Relaxed structures: Ba2IrZnO6

The amount of S in Ba2IrZnO6 was varied, by putting it in place of one O atom in cells of 40 and 10 atoms. In each cell the atoms and the lattice relaxed.

Ba2IrZnO6 (Fm-3m), spin-polarized, not the ground state, relaxed in optB88-vdW (SIESTA):
{"group": "Fm-3m", "cell": {"a": 8.169}, "sites": [["Ba", "8c", 0.25, 0.25, 0.25], ["Ir", "4b", 0, 0, 0.5], ["O", "24e", 0, 0, 0.2595], ["Zn", "4a", 0, 0, 0]]}

S substituting for O in Ba2IrZnO6 (Fm-3m), 4.17% S, spin-polarized, not the ground state, relaxed in r2SCAN (our DFT code):
{"group": "P4mm", "cell": {"a": 8.108, "c": 8.33}, "sites": [["Ba", "4d", 0.2397, 0.2397, 0.7522], ["Ba", "4d", 0.2485, 0.2485, 0.249], ["Ir", "1a", 0, 0, 0.4982], ["Ir", "1b", 0.5, 0.5, 0.4857], ["Ir", "2c", 0, 0.5, 0.0021], ["O", "1a", 0, 0, 0.2641], ["O", "1a", 0, 0, 0.7327], ["O", "1b", 0.5, 0.5, 0.2528], ["O", "2c", 0, 0.5, 0.2369], ["O", "2c", 0, 0.5, 0.7655], ["O", "4e", 0, 0.2397, 0.4999], ["O", "4e", 0, 0.258, 0.9998], ["O", "4f", 0.2366, 0.5, 0.0075], ["O", "4f", 0.2595, 0.5, 0.4853], ["S", "1b", 0.5, 0.5, 0.754], ["Zn", "1a", 0, 0, 0.0105], ["Zn", "1b", 0.5, 0.5, 0.0245], ["Zn", "2c", 0, 0.5, 0.4967]]}

S substituting for O in Ba2IrZnO6 (Fm-3m), 4.17% S, spin-polarized, not the ground state, relaxed in PBEsol (our DFT code) (doubtful):
{"group": "P4mm", "cell": {"a": 8.053, "c": 8.25}, "sites": [["Ba", "4d", 0.2397, 0.2397, 0.751], ["Ba", "4d", 0.2492, 0.2492, 0.2504], ["Ir", "1a", 0, 0, 0.4979], ["Ir", "1b", 0.5, 0.5, 0.4895], ["Ir", "2c", 0, 0.5, 0.0015], ["O", "1a", 0, 0, 0.2627], ["O", "1a", 0, 0, 0.7346], ["O", "1b", 0.5, 0.5, 0.2544], ["O", "2c", 0, 0.5, 0.2367], ["O", "2c", 0, 0.5, 0.7635], ["O", "4e", 0, 0.2407, 0.4998], ["O", "4e", 0, 0.2575, 0.9987], ["O", "4f", 0.2377, 0.5, 0.0055], ["O", "4f", 0.2572, 0.5, 0.4859], ["S", "1b", 0.5, 0.5, 0.7565], ["Zn", "1a", 0, 0, 0.0085], ["Zn", "1b", 0.5, 0.5, 0.0266], ["Zn", "2c", 0, 0.5, 0.5002]]}

S substituting for O in Ba2IrZnO6 (Fm-3m), 16.7% S, spin-polarized, not the ground state, relaxed in r2SCAN (our DFT code):
10
Lattice="3.9336 -0.0729 4.4295 4.1065 4.4458 -0.2495 -4.1341 -0.2234 4.6334" pbc="T T T"
Zn 3.83 3.865 0.283
O 3.92 4.065 2.239
Ba 2.054 2.016 2.488
O 6.064 4.313 3.971
O 0.055 1.858 4.185
Ir -0.038 -0.117 4.493
S -2.398 0.212 4.529
O 3.825 2.497 4.515
O 0.065 0.172 6.319
Ba 2.033 2.059 6.619

S substituting for O in Ba2IrZnO6 (Fm-3m), 16.7% S, spin-polarized, not the ground state, relaxed in PBEsol (our DFT code):
10
Lattice="3.894 -0.0649 4.4123 4.0758 4.4083 -0.2505 -4.0921 -0.2338 4.6146" pbc="T T T"
Zn 3.802 3.834 0.28
O 3.877 3.991 2.229
Ba 2.064 1.992 2.495
O 6.006 4.26 3.928
O 0.059 1.84 4.122
Ir -0.05 -0.117 4.476
S -2.383 0.235 4.517
O 3.776 2.458 4.532
O 0.092 0.208 6.304
Ba 2.026 2.04 6.59

S substituting for O in Ba2IrZnO6 (Fm-3m), 16.7% S, spin-polarized, not the ground state, relaxed in HSE06 (our DFT code):
10
Lattice="3.9349 -0.1272 4.4517 4.109 4.5228 -0.305 -4.1203 -0.2995 4.6447" pbc="T T T"
Zn 3.82 3.868 0.253
O 3.94 3.993 2.22
Ba 2.095 1.964 2.526
O 6.078 4.363 3.932
O 0.031 1.796 4.099
Ir -0.032 -0.161 4.492
S -2.403 0.146 4.526
O 3.84 2.566 4.541
O 0.079 0.213 6.273
Ba 2.043 1.99 6.651

S substituting for O in Ba2IrZnO6 (Fm-3m), 16.7% S, spin-polarized, not the ground state, relaxed in optB88-vdW (SIESTA):
10
Lattice="3.9757 -0.0111 4.4409 4.1812 4.3968 -0.2161 -4.2205 -0.1731 4.6806" pbc="T T T"
Zn 3.888 3.874 0.3
O 3.928 4.103 2.284
Ba 2.054 2.079 2.507
O 6.133 4.272 3.965
O 0.09 1.907 4.248
Ir -0.05 -0.083 4.535
S -2.43 0.313 4.609
O 3.852 2.442 4.564
O 0.069 0.161 6.403
Ba 2.045 2.132 6.658
